Relaxed structures: Ni7Cu2

Films of Ni7Cu2 with (11-20) faces were cut to different thicknesses. Each has the bulk's composition, and bare surfaces. Indices refer to the conventional cell of the ordered crystal (P-31m). On the cubic axes of the simpler crystal in which Ni and Cu aren't told apart, (11-20) is of the type {211}. The in-plane lattice was held at the bulk's, and all atoms relaxed.

The (11-20) surface of Ni7Cu2 (P-31m), 4.3 Å film, spin-polarized, relaxed in PBEsol:
18
Lattice="6.0386 0 0 0 7.3835 0 0 0 16.5737" pbc="T T F"
Ni 1.946 0 6.697
Ni 1.949 2.453 6.718
Ni 1.949 4.931 6.718
Cu 5.972 1.248 7.157
Cu 5.972 6.135 7.157
Ni 0.008 3.692 7.317
Ni 3.98 0 7.845
Ni 4.01 2.475 7.838
Ni 4.01 4.908 7.838
Ni 2.029 1.216 8.736
Ni 2.058 3.692 8.729
Ni 2.029 6.167 8.736
Ni 6.031 0 9.256
Cu 0.067 2.444 9.416
Cu 0.067 4.94 9.416
Ni 4.09 1.239 9.855
Ni 4.093 3.692 9.877
Ni 4.09 6.144 9.855

The (11-20) surface of Ni7Cu2 (P-31m), 4.3 Å film, spin-polarized, relaxed in r2SCAN:
18
Lattice="6.0691 0 0 0 7.4163 0 0 0 16.5737" pbc="T T F"
Ni 1.969 0 6.67
Ni 1.962 2.458 6.71
Ni 1.962 4.958 6.71
Cu 6.008 1.246 7.152
Cu 6.008 6.17 7.152
Ni 0.016 3.708 7.281
Ni 4.038 2.489 7.839
Ni 4.038 4.928 7.839
Ni 4.002 0 7.865
Ni 2.031 1.219 8.735
Ni 2.067 3.708 8.709
Ni 2.031 6.197 8.735
Ni 6.053 0 9.293
Cu 0.061 2.462 9.421
Cu 0.061 4.954 9.421
Ni 4.107 1.25 9.863
Ni 4.101 3.708 9.903
Ni 4.107 6.166 9.863

The (11-20) surface of Ni7Cu2 (P-31m), 6.4 Å film, spin-polarized, relaxed in PBEsol:
27
Lattice="6.0386 0 0 0 7.3835 0 0 0 18.705" pbc="T T F"
Ni 1.983 0 6.669
Ni 1.959 2.454 6.674
Ni 1.959 4.929 6.674
Cu 5.983 1.232 7.184
Ni 6.029 3.692 7.242
Cu 5.983 6.151 7.184
Ni 3.996 0 7.917
Ni 4.009 2.475 7.883
Ni 4.009 4.908 7.883
Ni 2.019 1.224 8.696
Ni 2.03 3.692 8.677
Ni 2.019 6.16 8.696
Ni 0 0 9.353
Cu 0 2.455 9.353
Cu 0 4.928 9.353
Ni 4.02 1.224 10.009
Ni 4.009 3.692 10.028
Ni 4.02 6.16 10.009
Ni 2.042 0 10.788
Ni 2.029 2.475 10.822
Ni 2.029 4.908 10.822
Cu 0.056 1.232 11.521
Ni 0.009 3.692 11.463
Cu 0.056 6.151 11.521
Ni 4.055 0 12.036
Ni 4.08 2.454 12.031
Ni 4.08 4.929 12.031

The (11-20) surface of Ni7Cu2 (P-31m), 6.4 Å film, spin-polarized, relaxed in r2SCAN:
27
Lattice="6.0691 0 0 0 7.4163 0 0 0 18.705" pbc="T T F"
Ni 1.986 0 6.658
Ni 1.963 2.468 6.66
Ni 1.963 4.949 6.66
Cu 6.013 1.236 7.181
Ni 0.002 3.708 7.232
Cu 6.013 6.181 7.181
Ni 4.015 0 7.914
Ni 4.04 2.495 7.884
Ni 4.04 4.921 7.884
Ni 2.03 1.228 8.702
Ni 2.039 3.708 8.66
Ni 2.03 6.189 8.702
Ni 0 0 9.353
Cu 0 2.468 9.353
Cu 0 4.948 9.353
Ni 4.04 1.228 10.003
Ni 4.03 3.708 10.045
Ni 4.04 6.189 10.003
Ni 2.054 0 10.791
Ni 2.029 2.495 10.821
Ni 2.029 4.921 10.821
Cu 0.056 1.236 11.524
Ni 6.067 3.708 11.473
Cu 0.056 6.181 11.524
Ni 4.083 0 12.047
Ni 4.106 2.468 12.045
Ni 4.106 4.949 12.045

The (11-20) surface of Ni7Cu2 (P-31m), 8.5 Å film, spin-polarized, relaxed in PBEsol:
36
Lattice="6.0386 0 0 0 7.3835 0 0 0 20.8364" pbc="T T F"
Ni 1.981 0 6.661
Ni 1.964 2.454 6.671
Ni 1.964 4.929 6.671
Cu 5.98 1.236 7.173
Ni 6.034 3.692 7.243
Cu 5.98 6.147 7.173
Ni 3.991 0 7.921
Ni 4.009 2.477 7.893
Ni 4.009 4.906 7.893
Ni 2.018 1.223 8.687
Ni 2.035 3.692 8.675
Ni 2.018 6.16 8.687
Ni 6.023 0 9.323
Cu 6.031 2.46 9.354
Cu 6.031 4.924 9.354
Ni 4.013 1.223 10.034
Ni 4.013 6.16 10.034
Ni 4.015 3.692 10.062
Ni 2.023 0 10.775
Ni 2.026 2.468 10.803
Ni 2.026 4.915 10.803
Cu 0.008 1.232 11.482
Ni 0.016 3.692 11.513
Cu 0.008 6.152 11.482
Ni 4.02 2.469 12.149
Ni 4.02 4.915 12.149
Ni 4.004 0 12.162
Ni 2.029 1.215 12.943
Ni 2.048 3.692 12.916
Ni 2.029 6.169 12.943
Ni 0.004 0 13.593
Cu 0.059 2.456 13.664
Cu 0.059 4.928 13.664
Ni 4.075 1.237 14.165
Ni 4.058 3.692 14.175
Ni 4.075 6.146 14.165

The (11-20) surface of Ni7Cu2 (P-31m), 8.5 Å film, spin-polarized, relaxed in r2SCAN:
36
Lattice="6.0691 0 0 0 7.4163 0 0 0 20.8364" pbc="T T F"
Ni 1.992 0 6.633
Ni 1.986 2.461 6.646
Ni 1.986 4.956 6.646
Cu 6.013 1.24 7.157
Ni 0.017 3.708 7.215
Cu 6.013 6.176 7.157
Ni 4.008 0 7.912
Ni 4.038 2.494 7.889
Ni 4.038 4.922 7.889
Ni 2.033 3.708 8.645
Ni 2.027 1.227 8.672
Ni 2.027 6.189 8.672
Ni 6.052 0 9.318
Cu 6.055 2.472 9.353
Cu 6.055 4.944 9.353
Ni 4.03 1.227 10.029
Ni 4.03 6.189 10.029
Ni 4.022 3.708 10.072
Ni 2.048 0 10.764
Ni 2.039 2.481 10.807
Ni 2.039 4.935 10.807
Cu 0.014 1.236 11.483
Ni 0.017 3.708 11.518
Cu 0.014 6.18 11.483
Ni 4.036 0 12.191
Ni 4.042 2.481 12.164
Ni 4.042 4.935 12.164
Ni 2.031 1.214 12.947
Ni 2.061 3.708 12.925
Ni 2.031 6.202 12.947
Ni 6.052 0 13.621
Cu 0.056 2.468 13.68
Cu 0.056 4.948 13.68
Ni 4.083 1.247 14.19
Ni 4.077 3.708 14.204
Ni 4.083 6.169 14.19
